Relaxed structures: Sc2Co3Ga

A uniaxial stress strained Sc2Co3Ga along [1-100]. Positive strain is tensile. Indices refer to the conventional cell of the ordered crystal (R-3m). On the cubic axes of the simpler crystal in which Co and Ga aren't told apart, [1-100] is of the type <211>. The atoms and the rest of the lattice relaxed, so that the only stress is the imposed one.

Sc2Co3Ga (R-3m), relaxed in r2SCAN+rVV10 (our DFT code):
{"group": "R-3m", "cell": {"a": 4.988, "c": 11.468}, "sites": [["Co", "9d", 0, 0.5, 0.5], ["Ga", "3a", 0, 0, 0], ["Sc", "6c", 0, 0, 0.375]]}

Sc2Co3Ga (R-3m), relaxed in HSE06 (our DFT code):
{"group": "R-3m", "cell": {"a": 5.126, "c": 10.962}, "sites": [["Co", "9d", 0, 0.5, 0.5], ["Ga", "3a", 0, 0, 0], ["Sc", "6c", 0, 0, 0.3681]]}

Sc2Co3Ga (R-3m), relaxed in LDA (CP2K):
{"group": "R-3m", "cell": {"a": 4.915, "c": 11.345}, "sites": [["Co", "9d", 0, 0.5, 0.5], ["Ga", "3a", 0, 0, 0], ["Sc", "6c", 0, 0, 0.3754]]}

Sc2Co3Ga (R-3m), -1% uniaxial strain along [1-100], relaxed in r2SCAN (our DFT code):
{"group": "C2/m", "cell": {"a": 8.195, "b": 5.017, "c": 4.803, "beta": 123.02}, "sites": [["Co", "2c", 0, 0, 0.5], ["Co", "4e", 0.25, 0.25, 0], ["Ga", "2a", 0, 0, 0], ["Sc", "4i", 0.1245, 0.5, 0.3752]]}

Sc2Co3Ga (R-3m), -1% uniaxial strain along [1-100], relaxed in PBEsol (our DFT code):
{"group": "C2/m", "cell": {"a": 8.161, "b": 4.982, "c": 4.779, "beta": 123.16}, "sites": [["Co", "2c", 0, 0, 0.5], ["Co", "4e", 0.25, 0.25, 0], ["Ga", "2a", 0, 0, 0], ["Sc", "4i", 0.1242, 0.5, 0.3754]]}

Sc2Co3Ga (R-3m), -1% uniaxial strain along [1-100], relaxed in r2SCAN+rVV10 (our DFT code):
{"group": "C2/m", "cell": {"a": 8.173, "b": 5.0, "c": 4.79, "beta": 123.06}, "sites": [["Co", "2c", 0, 0, 0.5], ["Co", "4e", 0.25, 0.25, 0], ["Ga", "2a", 0, 0, 0], ["Sc", "4i", 0.1244, 0.5, 0.3753]]}

Sc2Co3Ga (R-3m), -1% uniaxial strain along [1-100], relaxed in HSE06 (our DFT code):
{"group": "C2/m", "cell": {"a": 7.867, "b": 5.141, "c": 4.716, "beta": 119.73}, "sites": [["Co", "2c", 0, 0, 0.5], ["Co", "4e", 0.25, 0.25, 0], ["Ga", "2a", 0, 0, 0], ["Sc", "4i", 0.1314, 0.5, 0.3685]]}

Sc2Co3Ga (R-3m), -1% uniaxial strain along [1-100], relaxed in LDA (CP2K):
{"group": "C2/m", "cell": {"a": 8.082, "b": 4.928, "c": 4.731, "beta": 123.23}, "sites": [["Co", "2c", 0, 0, 0.5], ["Co", "4e", 0.25, 0.25, 0], ["Ga", "2a", 0, 0, 0], ["Sc", "4i", 0.1239, 0.5, 0.3756]]}

Sc2Co3Ga (R-3m), -0.5% uniaxial strain along [1-100], relaxed in r2SCAN (our DFT code):
{"group": "C2/m", "cell": {"a": 8.193, "b": 5.011, "c": 4.801, "beta": 122.67}, "sites": [["Co", "2c", 0, 0, 0.5], ["Co", "4e", 0.25, 0.25, 0], ["Ga", "2a", 0, 0, 0], ["Sc", "4i", 0.1248, 0.5, 0.3751]]}

Sc2Co3Ga (R-3m), -0.5% uniaxial strain along [1-100], relaxed in PBEsol (our DFT code):
{"group": "C2/m", "cell": {"a": 8.16, "b": 4.976, "c": 4.778, "beta": 122.82}, "sites": [["Co", "2c", 0, 0, 0.5], ["Co", "4e", 0.25, 0.25, 0], ["Ga", "2a", 0, 0, 0], ["Sc", "4i", 0.1245, 0.5, 0.3754]]}

Sc2Co3Ga (R-3m), -0.5% uniaxial strain along [1-100], relaxed in r2SCAN+rVV10 (our DFT code):
{"group": "C2/m", "cell": {"a": 8.171, "b": 4.994, "c": 4.788, "beta": 122.71}, "sites": [["Co", "2c", 0, 0, 0.5], ["Co", "4e", 0.25, 0.25, 0], ["Ga", "2a", 0, 0, 0], ["Sc", "4i", 0.1247, 0.5, 0.3752]]}

Sc2Co3Ga (R-3m), -0.5% uniaxial strain along [1-100], relaxed in HSE06 (our DFT code):
{"group": "C2/m", "cell": {"a": 7.876, "b": 5.133, "c": 4.708, "beta": 119.34}, "sites": [["Co", "2c", 0, 0, 0.5], ["Co", "4e", 0.25, 0.25, 0], ["Ga", "2a", 0, 0, 0], ["Sc", "4i", 0.1316, 0.5, 0.3683]]}

Sc2Co3Ga (R-3m), -0.5% uniaxial strain along [1-100], relaxed in LDA (CP2K):
{"group": "C2/m", "cell": {"a": 8.08, "b": 4.922, "c": 4.729, "beta": 122.89}, "sites": [["Co", "2c", 0, 0, 0.5], ["Co", "4e", 0.25, 0.25, 0], ["Ga", "2a", 0, 0, 0], ["Sc", "4i", 0.1243, 0.5, 0.3755]]}

Sc2Co3Ga (R-3m), +0.5% uniaxial strain along [1-100], relaxed in r2SCAN (our DFT code):
{"group": "C2/m", "cell": {"a": 8.19, "b": 4.999, "c": 4.798, "beta": 121.98}, "sites": [["Co", "2c", 0, 0, 0.5], ["Co", "4e", 0.25, 0.25, 0], ["Ga", "2a", 0, 0, 0], ["Sc", "4i", 0.1254, 0.5, 0.3747]]}

Sc2Co3Ga (R-3m), +0.5% uniaxial strain along [1-100], relaxed in PBEsol (our DFT code):
{"group": "C2/m", "cell": {"a": 8.158, "b": 4.965, "c": 4.776, "beta": 122.15}, "sites": [["Co", "2c", 0, 0, 0.5], ["Co", "4e", 0.25, 0.25, 0], ["Ga", "2a", 0, 0, 0], ["Sc", "4i", 0.125, 0.5, 0.3751]]}

Sc2Co3Ga (R-3m), +0.5% uniaxial strain along [1-100], relaxed in r2SCAN+rVV10 (our DFT code):
{"group": "C2/m", "cell": {"a": 8.168, "b": 4.982, "c": 4.785, "beta": 122.03}, "sites": [["Co", "2c", 0, 0, 0.5], ["Co", "4e", 0.25, 0.25, 0], ["Ga", "2a", 0, 0, 0], ["Sc", "4i", 0.1252, 0.5, 0.3749]]}

Sc2Co3Ga (R-3m), +0.5% uniaxial strain along [1-100], relaxed in HSE06 (our DFT code):
{"group": "C2/m", "cell": {"a": 7.893, "b": 5.118, "c": 4.697, "beta": 118.58}, "sites": [["Co", "2c", 0, 0, 0.5], ["Co", "4e", 0.25, 0.25, 0], ["Ga", "2a", 0, 0, 0], ["Sc", "4i", 0.1321, 0.5, 0.3679]]}

Sc2Co3Ga (R-3m), +0.5% uniaxial strain along [1-100], relaxed in LDA (CP2K):
{"group": "C2/m", "cell": {"a": 8.077, "b": 4.909, "c": 4.727, "beta": 122.21}, "sites": [["Co", "2c", 0, 0, 0.5], ["Co", "4e", 0.25, 0.25, 0], ["Ga", "2a", 0, 0, 0], ["Sc", "4i", 0.1249, 0.5, 0.3753]]}

Sc2Co3Ga (R-3m), +1% uniaxial strain along [1-100], relaxed in r2SCAN (our DFT code):
{"group": "C2/m", "cell": {"a": 8.188, "b": 4.994, "c": 4.797, "beta": 121.64}, "sites": [["Co", "2c", 0, 0, 0.5], ["Co", "4e", 0.25, 0.25, 0], ["Ga", "2a", 0, 0, 0], ["Sc", "4i", 0.1256, 0.5, 0.3745]]}

Sc2Co3Ga (R-3m), +1% uniaxial strain along [1-100], relaxed in PBEsol (our DFT code):
{"group": "C2/m", "cell": {"a": 8.157, "b": 4.959, "c": 4.775, "beta": 121.81}, "sites": [["Co", "2c", 0, 0, 0.5], ["Co", "4e", 0.25, 0.25, 0], ["Ga", "2a", 0, 0, 0], ["Sc", "4i", 0.1253, 0.5, 0.3749]]}

Sc2Co3Ga (R-3m), +1% uniaxial strain along [1-100], relaxed in r2SCAN+rVV10 (our DFT code):
{"group": "C2/m", "cell": {"a": 8.167, "b": 4.977, "c": 4.784, "beta": 121.69}, "sites": [["Co", "2c", 0, 0, 0.5], ["Co", "4e", 0.25, 0.25, 0], ["Ga", "2a", 0, 0, 0], ["Sc", "4i", 0.1255, 0.5, 0.3747]]}

Sc2Co3Ga (R-3m), +1% uniaxial strain along [1-100], relaxed in HSE06 (our DFT code):
{"group": "C2/m", "cell": {"a": 7.901, "b": 5.111, "c": 4.692, "beta": 118.2}, "sites": [["Co", "2c", 0, 0, 0.5], ["Co", "4e", 0.25, 0.25, 0], ["Ga", "2a", 0, 0, 0], ["Sc", "4i", 0.1323, 0.5, 0.3676]]}

Sc2Co3Ga (R-3m), +1% uniaxial strain along [1-100], relaxed in LDA (CP2K):
{"group": "C2/m", "cell": {"a": 8.076, "b": 4.903, "c": 4.726, "beta": 121.87}, "sites": [["Co", "2c", 0, 0, 0.5], ["Co", "4e", 0.25, 0.25, 0], ["Ga", "2a", 0, 0, 0], ["Sc", "4i", 0.1251, 0.5, 0.3752]]}

Sc2Co3Ga (R-3m), +1% uniaxial strain along [1-100], other dimensions held, relaxed in r2SCAN (our DFT code):
{"group": "C2/m", "cell": {"a": 8.201, "b": 5.005, "c": 4.817, "beta": 121.86}, "sites": [["Co", "2c", 0, 0, 0.5], ["Co", "4e", 0.25, 0.25, 0], ["Ga", "2a", 0, 0, 0], ["Sc", "4i", 0.1254, 0.5, 0.3742]]}

Sc2Co3Ga (R-3m), +1% uniaxial strain along [1-100], other dimensions held, relaxed in PBEsol (our DFT code):
{"group": "C2/m", "cell": {"a": 8.169, "b": 4.97, "c": 4.794, "beta": 122.02}, "sites": [["Co", "2c", 0, 0, 0.5], ["Co", "4e", 0.25, 0.25, 0], ["Ga", "2a", 0, 0, 0], ["Sc", "4i", 0.125, 0.5, 0.3746]]}

Sc2Co3Ga (R-3m), +1% uniaxial strain along [1-100], other dimensions held, relaxed in r2SCAN+rVV10 (our DFT code):
{"group": "C2/m", "cell": {"a": 8.18, "b": 4.988, "c": 4.803, "beta": 121.9}, "sites": [["Co", "2c", 0, 0, 0.5], ["Co", "4e", 0.25, 0.25, 0], ["Ga", "2a", 0, 0, 0], ["Sc", "4i", 0.1252, 0.5, 0.3744]]}

Sc2Co3Ga (R-3m), +1% uniaxial strain along [1-100], other dimensions held, relaxed in HSE06 (our DFT code):
{"group": "C2/m", "cell": {"a": 7.896, "b": 5.126, "c": 4.721, "beta": 118.48}, "sites": [["Co", "2c", 0, 0, 0.5], ["Co", "4e", 0.25, 0.25, 0], ["Ga", "2a", 0, 0, 0], ["Sc", "4i", 0.1321, 0.5, 0.367]]}

Sc2Co3Ga (R-3m), +1% uniaxial strain along [1-100], other dimensions held, relaxed in LDA (CP2K):
{"group": "C2/m", "cell": {"a": 8.088, "b": 4.915, "c": 4.745, "beta": 122.08}, "sites": [["Co", "2c", 0, 0, 0.5], ["Co", "4e", 0.25, 0.25, 0], ["Ga", "2a", 0, 0, 0], ["Sc", "4i", 0.1249, 0.5, 0.3749]]}
